Computed properties of La4NiPt3Zn2 (Cm)

La4NiPt3Zn2 was built from La2Ni2Zn (Immm) by replacing 75% of the Ni by Pt in an ordered pattern.

The DFT code relaxed the cell in PBEsol, with the DFT code's soft PAW datasets, plane waves to 420 eV, Gaussian smearing of 0.1 eV. A copy was also relaxed with the machine-learned potential PET-OMat-S and r2SCAN.

Computing times, on virtual CPUs of a shared AMD EPYC server
Method | k-points | One run
PBEsol | 6×6×5 | 2.4 min on 1 CPU
r2SCAN | 6×6×5 | 2.1 min on 1 CPU
PET-OMat-S | n/a | under 1 s on 1 CPU
One run is the wall time to compute the 10-atom cell from scratch, at fixed geometry with those k-points, plus any analysis of its bands, orbitals and charges, which differs between methods.

The properties listed below are for a state with no moment on Ni. The density of states is a broadened average over interpolated bands, and can be 20% or more from the value at the Fermi level itself.

Property | PBEsol | PET-OMat-S | r2SCAN
Formation energy (eV/atom) | −0.766 | −0.810 | −0.845
Volume per atom (Å³) | 21.48 | 22.52 | 22.26
Bulk modulus (GPa) | 97 | 81 | 91
Density of states within 0.4 eV of E_F (states/eV per atom) | 0.72 | n/a | 0.69
Shear modulus (GPa) | 28 | 23 | 25
Debye temperature from elasticity (K) | 198 | 183 | 190

It has no band gap in PBEsol.

At 0 K, PBEsol finds no imaginary vibration at the zone centre.

data_La4NiPt3Zn2
_symmetry_space_group_name_H-M 'Cm'
_symmetry_Int_Tables_number 8
_cell_length_a 7.181
_cell_length_b 8.563
_cell_length_c 7.162
_cell_angle_alpha 90
_cell_angle_beta 102.65
_cell_angle_gamma 90
loop_
_atom_site_label
_atom_site_fract_x
_atom_site_fract_y
_atom_site_fract_z
Pt1 0.1226 0 0.8751
Pt2 0.6362 0 0.3646
Pt3 0.3761 0 0.6267
Ni1 0.8765 0 0.123
Zn1 0.7494 0 0.7583
Zn2 0.2434 0 0.2496
La1 0.4983 0.1972 0.0033
La2 0.4996 0.3059 0.4981